Relaxed structures: Ti2WCu

Films of Ti2WCu with (110) faces were cut to different thicknesses. Each has the bulk's composition, and bare surfaces. The in-plane lattice was held at the bulk's, and all atoms relaxed.

Ti2WCu (P4/mmm), relaxed in r2SCAN+SOC:
{"group": "P4/mmm", "cell": {"a": 3.17, "c": 6.038}, "sites": [["Cu", "1d", 0.5, 0.5, 0.5], ["Ti", "2g", 0, 0, 0.2469], ["W", "1c", 0.5, 0.5, 0]]}

The (110) surface of Ti2WCu (P4/mmm), 4.5 Å film, relaxed in r2SCAN:
8
Lattice="6.0228 0 0 0 4.4909 0 0 0 15.2312" pbc="T T F"
Ti 1.419 2.245 6.502
Ti 4.604 2.245 6.502
W 0 0 6.646
Cu 3.011 0 6.732
Cu 3.011 2.245 8.499
W 0 2.245 8.585
Ti 1.419 0 8.729
Ti 4.604 0 8.729

The (110) surface of Ti2WCu (P4/mmm), 4.5 Å film, relaxed in PBEsol:
8
Lattice="5.9634 0 0 0 4.4622 0 0 0 15.2312" pbc="T T F"
Ti 1.415 2.231 6.507
Ti 4.549 2.231 6.507
W 0 0 6.65
Cu 2.982 0 6.721
Cu 2.982 2.231 8.511
W 0 2.231 8.581
Ti 1.415 0 8.724
Ti 4.549 0 8.724

The (110) surface of Ti2WCu (P4/mmm), 4.5 Å film, relaxed in r2SCAN+SOC:
8
Lattice="6.037 0 0 0 4.4828 0 0 0 15.2312" pbc="T T F"
Ti 1.425 2.241 6.495
Ti 4.612 2.241 6.495
W 0 0 6.651
Cu 3.018 0 6.739
Cu 3.018 2.241 8.492
W 0 2.241 8.58
Ti 1.425 0 8.736
Ti 4.612 0 8.736

The (110) surface of Ti2WCu (P4/mmm), 6.7 Å film, relaxed in r2SCAN:
12
Lattice="6.0228 0 0 0 4.4909 0 0 0 17.4623" pbc="T T F"
Ti 1.45 2.245 6.525
Ti 4.573 2.245 6.525
W 0 0 6.585
Cu 3.011 0 6.63
Ti 1.477 0 8.731
Ti 4.546 0 8.731
W 0 2.245 8.731
Cu 3.011 2.245 8.731
Cu 3.011 0 10.832
W 0 0 10.878
Ti 1.45 2.245 10.937
Ti 4.573 2.245 10.937

The (110) surface of Ti2WCu (P4/mmm), 6.7 Å film, relaxed in PBEsol:
12
Lattice="5.9634 0 0 0 4.4622 0 0 0 17.4623" pbc="T T F"
Ti 1.436 2.231 6.525
Ti 4.527 2.231 6.525
W 0 0 6.608
Cu 2.982 0 6.634
Ti 1.466 0 8.731
Ti 4.497 0 8.731
W 0 2.231 8.731
Cu 2.982 2.231 8.731
Cu 2.982 0 10.828
W 0 0 10.855
Ti 1.436 2.231 10.937
Ti 4.527 2.231 10.937

The (110) surface of Ti2WCu (P4/mmm), 6.7 Å film, relaxed in r2SCAN+SOC:
12
Lattice="6.037 0 0 0 4.4828 0 0 0 17.4623" pbc="T T F"
Ti 1.454 2.241 6.523
Ti 4.583 2.241 6.523
W 0 0 6.585
Cu 3.018 0 6.635
Ti 1.481 0 8.731
Ti 4.556 0 8.731
W 0 2.241 8.731
Cu 3.018 2.241 8.731
Cu 3.018 0 10.827
W 0 0 10.877
Ti 1.454 2.241 10.939
Ti 4.583 2.241 10.939

The (110) surface of Ti2WCu (P4/mmm), 8.9 Å film, relaxed in r2SCAN:
16
Lattice="6.0228 0 0 0 4.4909 0 0 0 19.6935" pbc="T T F"
Ti 1.434 2.245 6.536
Ti 4.589 2.245 6.536
W 0 0 6.59
Cu 3.011 0 6.631
Ti 1.484 0 8.711
Ti 4.539 0 8.711
W 0 2.245 8.736
Cu 3.011 2.245 8.67
W 0 0 10.957
Cu 3.011 0 11.024
Ti 1.484 2.245 10.983
Ti 4.539 2.245 10.983
W 0 2.245 13.103
Cu 3.011 2.245 13.062
Ti 1.434 0 13.157
Ti 4.589 0 13.157

The (110) surface of Ti2WCu (P4/mmm), 8.9 Å film, relaxed in PBEsol:
16
Lattice="5.9634 0 0 0 4.4622 0 0 0 19.6935" pbc="T T F"
Ti 1.422 2.231 6.541
Ti 4.542 2.231 6.541
W 0 0 6.62
Cu 2.982 0 6.644
Ti 1.474 0 8.724
Ti 4.49 0 8.724
W 0 2.231 8.74
Cu 2.982 2.231 8.671
W 0 0 10.953
Cu 2.982 0 11.022
Ti 1.474 2.231 10.97
Ti 4.49 2.231 10.97
Cu 2.982 2.231 13.049
W 0 2.231 13.074
Ti 1.422 0 13.152
Ti 4.542 0 13.152

The (110) surface of Ti2WCu (P4/mmm), 8.9 Å film, relaxed in r2SCAN+SOC:
16
Lattice="6.037 0 0 0 4.4828 0 0 0 19.6935" pbc="T T F"
Ti 1.438 2.241 6.535
Ti 4.599 2.241 6.535
W 0 0 6.593
Cu 3.018 0 6.638
Ti 1.49 0 8.715
Ti 4.547 0 8.715
W 0 2.241 8.734
Cu 3.018 2.241 8.664
W 0 0 10.959
Cu 3.018 0 11.03
Ti 1.49 2.241 10.978
Ti 4.547 2.241 10.978
W 0 2.241 13.1
Cu 3.018 2.241 13.055
Ti 1.438 0 13.158
Ti 4.599 0 13.158
